Relaxed structures: HfTi2VSi4

In HfTi2VSi4, every V atom was replaced by Mo or Ta. Each began in the structure of HfTi2VSi4, and the atoms and the lattice relaxed within its symmetry.

HfTi2MoSi4 (Pmm2), unstable to distortion according to a learned potential, relaxed in r2SCAN (VASP):
{"group": "Pmm2", "cell": {"a": 3.55, "b": 7.449, "c": 4.703}, "sites": [["Hf", "1b", 0, 0.5, 0.9785], ["Mo", "1d", 0.5, 0.5, 0.4897], ["Si", "2g", 0, 0.2478, 0.5034], ["Si", "2h", 0.5, 0.236, 0.1233], ["Ti", "1a", 0, 0, 0.0845], ["Ti", "1c", 0.5, 0, 0.5999]]}

HfTi2MoSi4 (Pmm2), unstable to distortion according to a learned potential, relaxed in PBEsol (VASP):
{"group": "Pmm2", "cell": {"a": 3.545, "b": 7.457, "c": 4.571}, "sites": [["Hf", "1b", 0, 0.5, 0.9909], ["Mo", "1d", 0.5, 0.5, 0.501], ["Si", "2g", 0, 0.2456, 0.5171], ["Si", "2h", 0.5, 0.237, 0.1068], ["Ti", "1a", 0, 0, 0.0746], ["Ti", "1c", 0.5, 0, 0.5918]]}

HfTi2MoSi4 (Pmm2), unstable to distortion according to a learned potential, relaxed in PBE (CP2K):
{"group": "Pmm2", "cell": {"a": 3.574, "b": 7.486, "c": 4.665}, "sites": [["Hf", "1b", 0, 0.5, 0.9846], ["Mo", "1d", 0.5, 0.5, 0.4955], ["Si", "2g", 0, 0.2454, 0.5138], ["Si", "2h", 0.5, 0.2365, 0.1128], ["Ti", "1a", 0, 0, 0.0781], ["Ti", "1c", 0.5, 0, 0.5947]]}

HfTi2TaSi4 (Pmmm), unstable to distortion according to a learned potential, relaxed in r2SCAN (VASP):
{"group": "Pmmm", "cell": {"a": 3.651, "b": 4.543, "c": 7.52}, "sites": [["Hf", "1g", 0, 0.5, 0.5], ["Si", "2q", 0, 0, 0.2432], ["Si", "2t", 0.5, 0.5, 0.2397], ["Ta", "1d", 0.5, 0, 0.5], ["Ti", "1b", 0.5, 0, 0], ["Ti", "1e", 0, 0.5, 0]]}

HfTi2TaSi4 (Pmmm), unstable to distortion according to a learned potential, relaxed in PBE (CP2K):
{"group": "Pmmm", "cell": {"a": 3.676, "b": 4.568, "c": 7.498}, "sites": [["Hf", "1g", 0, 0.5, 0.5], ["Si", "2q", 0, 0, 0.243], ["Si", "2t", 0.5, 0.5, 0.2394], ["Ta", "1d", 0.5, 0, 0.5], ["Ti", "1b", 0.5, 0, 0], ["Ti", "1e", 0, 0.5, 0]]}
